Relaxed structures: Sr2GeO4

Films of Sr2GeO4 were cut with (010), (100) or (110) faces. Each has the bulk's composition, and bare surfaces. Indices refer to the conventional cell of the ordered crystal (P21/m). The in-plane lattice was held at the bulk's, and all atoms relaxed.

Sr2GeO4 (P21/m), relaxed in r2SCAN (VASP):
{"group": "P2_1/m", "cell": {"a": 5.741, "b": 5.863, "c": 6.964, "beta": 109.33}, "sites": [["Ge", "2e", 0.251, 0.75, 0.7984], ["O", "2e", 0.4171, 0.75, 0.0621], ["O", "2e", 0.4497, 0.75, 0.6528], ["O", "4f", 0.0432, 0.5173, 0.7416], ["Sr", "2e", 0.1841, 0.25, 0.0317], ["Sr", "2e", 0.2896, 0.25, 0.5704]]}

Sr2GeO4 (P21/m), relaxed in PBEsol (VASP):
{"group": "P2_1/m", "cell": {"a": 5.731, "b": 5.843, "c": 6.909, "beta": 109.25}, "sites": [["Ge", "2e", 0.2542, 0.75, 0.7998], ["O", "2e", 0.423, 0.75, 0.0654], ["O", "2e", 0.4522, 0.75, 0.6513], ["O", "4f", 0.0439, 0.5168, 0.7425], ["Sr", "2e", 0.184, 0.25, 0.0326], ["Sr", "2e", 0.2867, 0.25, 0.5696]]}

The (010) surface of Sr2GeO4 (P21/m), 14.6 Å film, relaxed in r2SCAN (VASP):
35
Lattice="6.9639 0.0025 0 -1.9024 5.4184 0 0 0 27.4096" pbc="T T F"
O 2.915 5.395 6.68
O -0.538 2.366 7.563
Sr 5.034 4.45 7.745
Ge 4.997 1.319 7.785
Sr 1.625 3.673 8.005
O 3.665 2.433 8.136
O 5.234 0.34 9.272
O -0.106 5.164 9.308
O 1.394 3.027 10.575
Sr 3.519 1.632 10.723
Ge -0.002 4.099 10.728
Sr -0.066 1.024 10.845
O 5.477 3.188 10.931
O 0.099 5.226 12.086
O 5.137 0.244 12.355
Ge 5.152 1.386 13.705
O -0.257 2.242 13.705
O 3.77 2.478 13.705
Sr 1.739 3.93 13.705
Sr 5.297 4.427 13.705
O 5.137 0.244 15.054
O 0.099 5.226 15.323
O 5.477 3.188 16.479
Sr -0.066 1.024 16.565
Sr 3.519 1.632 16.687
Ge -0.002 4.099 16.681
O 1.394 3.027 16.835
O 5.234 0.34 18.138
O -0.106 5.164 18.102
O 3.665 2.433 19.273
Sr 1.625 3.673 19.405
Ge 4.997 1.319 19.624
Sr 5.034 4.45 19.665
O -0.538 2.366 19.847
O 2.915 5.395 20.729

The (010) surface of Sr2GeO4 (P21/m), 14.6 Å film, relaxed in PBEsol (VASP):
35
Lattice="6.9089 -0.0003 0 -1.8895 5.4106 0 0 0 27.4096" pbc="T T F"
O 2.885 5.37 6.705
O -0.539 2.387 7.557
Ge 4.955 1.316 7.797
Sr 4.975 4.429 7.783
Sr 1.594 3.661 8.018
O 3.617 2.427 8.164
O 5.206 0.343 9.294
O -0.114 5.154 9.316
O 1.396 3.011 10.562
Sr 3.496 1.619 10.722
Ge -0.003 4.082 10.736
Sr -0.054 1.026 10.856
O 5.424 3.157 10.946
O 0.101 5.217 12.095
O 5.106 0.248 12.357
Ge 5.119 1.403 13.705
O -0.235 2.271 13.705
O 3.73 2.492 13.705
Sr 1.732 3.947 13.705
Sr 5.256 4.42 13.705
O 5.106 0.248 15.052
O 0.101 5.217 15.315
O 5.424 3.157 16.463
Sr -0.054 1.026 16.554
Sr 3.496 1.619 16.687
Ge -0.003 4.082 16.673
O 1.396 3.011 16.848
O 5.206 0.343 18.116
O -0.114 5.154 18.093
O 3.617 2.427 19.246
Sr 1.594 3.661 19.391
Ge 4.955 1.316 19.612
Sr 4.975 4.429 19.627
O -0.539 2.387 19.852
O 2.885 5.37 20.705

The (100) surface of Sr2GeO4 (P21/m), 10.8 Å film, relaxed in r2SCAN (VASP):
28
Lattice="5.8624 0 0 0 6.9639 0 0 0 23.3463" pbc="T T F"
O 2.97 2.151 6.715
O 5.824 2.151 6.715
Sr 4.397 0.365 7.191
Ge 1.466 2.012 7.569
Sr 4.397 3.484 8.231
O 1.466 0.47 8.503
O 1.466 3.364 8.771
O 4.397 5.724 9.126
O 4.397 1.599 9.613
Sr 1.466 5.392 10.097
Ge 4.397 0.012 10.359
Sr 1.466 1.782 10.662
O 3.022 6.933 11.463
O 5.772 6.933 11.463
O 0.09 3.84 11.883
O 2.841 3.84 11.883
Sr 4.397 2.026 12.685
Ge 1.466 3.797 12.987
Sr 4.397 5.38 13.249
O 1.466 2.21 13.733
O 1.466 5.048 14.221
O 4.397 0.445 14.575
O 4.397 3.338 14.843
Sr 1.466 0.324 15.115
Ge 4.397 1.797 15.777
Sr 1.466 3.443 16.156
O 0.039 1.658 16.632
O 2.893 1.658 16.632

The (100) surface of Sr2GeO4 (P21/m), 10.8 Å film, relaxed in PBEsol (VASP):
28
Lattice="5.8426 0 0 0 6.9089 0 0 0 23.3463" pbc="T T F"
O 2.966 2.124 6.72
O 5.798 2.124 6.72
Sr 4.382 0.355 7.214
Ge 1.461 1.988 7.581
Sr 4.382 3.455 8.221
O 1.461 0.449 8.529
O 1.461 3.348 8.78
O 4.382 5.662 9.126
O 4.382 1.59 9.587
Sr 1.461 5.349 10.106
Ge 4.382 0.011 10.356
Sr 1.461 1.774 10.657
O 3.006 6.885 11.468
O 5.758 6.885 11.468
O 0.085 3.802 11.879
O 2.837 3.802 11.879
Sr 4.382 2.005 12.69
Ge 1.461 3.767 12.99
Sr 4.382 5.338 13.241
O 1.461 2.189 13.759
O 1.461 5.025 14.221
O 4.382 0.431 14.566
O 4.382 3.329 14.818
Sr 1.461 0.324 15.125
Ge 4.382 1.791 15.765
Sr 1.461 3.424 16.132
O 0.045 1.654 16.627
O 2.877 1.654 16.627

The (110) surface of Sr2GeO4 (P21/m), 7.9 Å film, relaxed in r2SCAN (VASP):
28
Lattice="6.9639 0.0017 0 -1.9024 7.9829 0 0 0 20.6484" pbc="T T F"
O 1.847 1.757 6.512
Sr -0.316 3.498 6.948
Sr 1.313 7.6 7.02
O -0.486 6.04 7.199
O 3.565 6.967 7.678
Ge 1.944 2.234 8.193
Ge 4.963 6.038 8.161
O 1.846 3.978 8.395
O 4.939 4.266 8.458
O 3.246 1.254 8.921
O 0.357 1.81 8.961
O 5.287 6.559 9.859
Sr 5.422 0.503 10.037
Sr 0.13 4.601 10
Sr 1.775 0.308 10.648
Sr 3.448 4.409 10.611
O 1.68 6.335 10.789
O 1.549 3.099 11.687
O 5.623 3.658 11.727
O 3.93 0.645 12.19
O 0.06 0.932 12.254
Ge -0.039 2.676 12.456
Ge 2.004 6.857 12.488
O 3.402 5.927 12.97
O 0.489 6.853 13.45
Sr 5.654 5.294 13.628
Sr 2.221 1.411 13.701
O 0.058 3.153 14.136

The (110) surface of Sr2GeO4 (P21/m), 7.9 Å film, relaxed in PBEsol (VASP):
28
Lattice="6.9089 -0.0002 0 -1.8895 7.9631 0 0 0 20.6484" pbc="T T F"
O 1.825 1.745 6.517
Sr -0.306 3.504 6.966
Sr 1.286 7.59 7.017
O -0.483 6.015 7.177
O 3.513 6.952 7.684
Ge 1.926 2.219 8.203
Ge 4.916 6.02 8.156
O 1.824 3.968 8.403
O 4.902 4.246 8.472
O 3.227 1.219 8.919
O 0.336 1.797 8.977
O 5.247 6.546 9.857
Sr 5.377 0.483 10.023
Sr 0.126 4.592 10.006
Sr 1.764 0.304 10.642
Sr 3.421 4.414 10.625
O 1.662 6.313 10.791
O 1.553 3.099 11.672
O 5.571 3.677 11.73
O 3.896 0.651 12.177
O 0.065 0.929 12.245
Ge -0.037 2.678 12.446
Ge 1.993 6.84 12.492
O 3.396 5.908 12.964
O 0.483 6.845 13.472
Sr 5.623 5.269 13.631
Sr 2.195 1.393 13.682
O 0.064 3.152 14.131
